Trigonal PbCdSSe from first principles

This crystal was derived from PbHgSSe (R-3m; itself made from PbS by substitution) by replacing Hg by Cd.

Structure relaxed by r2SCAN in the program VASP. Also run on that structure: the hybrid HSE06 (VASP). Relaxed separately: PBEsol (VASP) and the machine-learned potential PET-MAD-S 1.6.

Computing times, on virtual CPUs of a shared AMD EPYC server
Method | k-points | One run
r2SCAN (VASP) | 11×11×11 | 3.8 min on 16 CPUs
PBEsol (VASP) | 11×11×11 | 3 min on 6 CPUs
SCAN+rVV10 (VASP) | 11×11×11 | 11 min on 8 CPUs
HSE06 (VASP) | 6×6×6 | 1.7 h on 16 CPUs
PET-MAD-S 1.6 | n/a | under 1 s on 1 CPU
One run is the wall time to compute the 8-atom cell from scratch, at fixed geometry with those k-points, plus any analysis of its bands, orbitals and charges, which differs between methods.

Spin-orbit coupling is left out of the properties listed below, though the crystal holds Pb. The formation energy's elemental references include the S8 molecule.

Trigonal, R-3m (No. 166, hexagonal axes), with a = 4.109 Å, c = 40.456 Å
S 6c (0, 0, 0.2424)
Se 3b (0, 0, 1/2), 3a (0, 0, 0)
Cd 6c (0, 0, 0.1269)
Pb 6c (0, 0, 0.3802)

Cd has 3 S at 2.78 and 3 Se at 2.87 Å; Pb has 3 S at 2.97 and 3 Se at 3.04 Å.

At 0 K, PET-MAD-S 1.6 finds no imaginary vibration in a supercell of 32 atoms.

Property | r2SCAN | HSE06 | PBEsol | PET-MAD-S 1.6
Band gap (eV) | 0.81 | 1.10 | 0.41 | n/a
Formation energy (eV/atom) | −0.663 | n/a | −0.515 | −0.682
Volume per atom (Å³) | 24.65 | n/a | 23.84 | 24.63
Bulk modulus (GPa) | n/a | n/a | n/a | 61
Harmonic-mean electron mass (m_e) | 0.205 | n/a | 0.186 | n/a
Harmonic-mean hole mass (m_e) | 0.46 | n/a | 0.40 | n/a

In r2SCAN the gap is indirect; the valence edge is mainly Se p and S p; the conduction edge is mainly Cd s and Pb p.